Relaxed structures: TiMoN2

In TiMoN2, every Ti atom was replaced by V or Ru. Each began in the structure of TiMoN2, and the atoms and the lattice relaxed within its symmetry.

VMoN2 (P-6m2), relaxed in PBE (VASP):
{"group": "P-6m2", "cell": {"a": 2.822, "c": 5.474}, "sites": [["Mo", "1f", "2/3", "1/3", 0.5], ["N", "2h", "1/3", "2/3", 0.2417], ["V", "1e", "2/3", "1/3", 0]]}

RuMoN2 (P-6m2), held on the lattice of TiMoN2, relaxed in PBE (VASP):
{"group": "P-6m2", "cell": {"a": 2.868, "c": 5.582}, "sites": [["Mo", "1f", "2/3", "1/3", 0.5], ["N", "2h", "1/3", "2/3", 0.2734], ["Ru", "1e", "2/3", "1/3", 0]]}
